Crystal record: LuAlSn (Imma)

The starting structure is that of LuAl2 (Fd-3m), with half of the Al replaced by Sn in one ordered arrangement.

Method
The geometry is from PBE (VASP, 450 eV cutoff) under symmetry constraints. Values from the machine-learned potential PET-OMAD-S follow a separate relaxation.

Computing times, on virtual CPUs of a shared server
Method | k-points | One run
PBE (VASP) | 10×10×10 | 3.5 min on 2 CPUs
PET-OMAD-S | n/a | under 1 s on 1 CPU
One run is the wall time to compute the 6-atom cell from scratch, at fixed geometry with those k-points, plus any analysis of its bands, orbitals and charges, which differs between methods.

A machine-learned potential finds that this structure, once disturbed, distorts and gains at least 41 meV per atom. The density of states is a broadened average over interpolated bands, and can be 20% or more from the value at the Fermi level itself.

Structure
data_LuAlSn
_symmetry_space_group_name_H-M 'Imma'
_symmetry_Int_Tables_number 74
_cell_length_a 5.419
_cell_length_b 6.253
_cell_length_c 8.027
_cell_angle_alpha 90
_cell_angle_beta 90
_cell_angle_gamma 90
loop_
_atom_site_label
_atom_site_fract_x
_atom_site_fract_y
_atom_site_fract_z
Al1 0.25 0.25 0.25
Sn1 0 0 0.5
Lu1 0 0.75 0.1097

Properties
Property | PBE | PET-OMAD-S
Formation energy (eV/atom) | −0.323 | −0.396
Volume per atom (Å³) | 22.67 | 21.88
Bulk modulus (GPa) | n/a | 71
Density of states at E_F (states/eV per atom) | 0.43 | n/a

It has no band gap in PBE.

Stability
At 0 K, PET-OMAD-S finds it unstable, with imaginary vibration at the zone centre (down to 66i cm⁻¹).